Relaxed structures: ZrTa4C5

Biaxial strain was applied to ZrTa4C5 in the (0001) plane. Positive strain is tensile. Indices refer to the conventional cell of the ordered crystal (R-3m). On the cubic axes of the simpler crystal in which Zr and Ta aren't told apart, (0001) is of the type {111}. The atoms and the rest of the lattice relaxed, so that the only stress is the imposed one.

ZrTa4C5 (R-3m), -3% biaxial strain in the (0001) plane, relaxed in PBEsol (Quantum ESPRESSO):
{"group": "R-3m", "cell": {"a": 3.072, "c": 39.715}, "sites": [["C", "3a", 0, 0, 0], ["C", "6c", 0, 0, 0.2027], ["C", "6c", 0, 0, 0.3989], ["Ta", "6c", 0, 0, 0.0986], ["Ta", "6c", 0, 0, 0.3006], ["Zr", "3b", 0, 0, 0.5]]}

ZrTa4C5 (R-3m), -1.5% biaxial strain in the (0001) plane, relaxed in PBEsol (Quantum ESPRESSO):
{"group": "R-3m", "cell": {"a": 3.12, "c": 39.272}, "sites": [["C", "3a", 0, 0, 0], ["C", "6c", 0, 0, 0.2027], ["C", "6c", 0, 0, 0.3989], ["Ta", "6c", 0, 0, 0.0985], ["Ta", "6c", 0, 0, 0.3005], ["Zr", "3b", 0, 0, 0.5]]}

ZrTa4C5 (R-3m), +1.5% biaxial strain in the (0001) plane, relaxed in PBEsol (Quantum ESPRESSO):
{"group": "R-3m", "cell": {"a": 3.215, "c": 38.413}, "sites": [["C", "3a", 0, 0, 0], ["C", "6c", 0, 0, 0.2027], ["C", "6c", 0, 0, 0.3988], ["Ta", "6c", 0, 0, 0.0982], ["Ta", "6c", 0, 0, 0.3002], ["Zr", "3b", 0, 0, 0.5]]}

ZrTa4C5 (R-3m), +3% biaxial strain in the (0001) plane, relaxed in PBEsol (Quantum ESPRESSO):
{"group": "R-3m", "cell": {"a": 3.262, "c": 38.032}, "sites": [["C", "3a", 0, 0, 0], ["C", "6c", 0, 0, 0.2027], ["C", "6c", 0, 0, 0.3987], ["Ta", "6c", 0, 0, 0.098], ["Ta", "6c", 0, 0, 0.3001], ["Zr", "3b", 0, 0, 0.5]]}

ZrTa4C5 (R-3m), +3% biaxial strain in the (0001) plane, other dimensions held, relaxed in PBEsol (Quantum ESPRESSO):
{"group": "R-3m", "cell": {"a": 3.262, "c": 38.829}, "sites": [["C", "3a", 0, 0, 0], ["C", "6c", 0, 0, 0.2028], ["C", "6c", 0, 0, 0.3987], ["Ta", "6c", 0, 0, 0.098], ["Ta", "6c", 0, 0, 0.3001], ["Zr", "3b", 0, 0, 0.5]]}
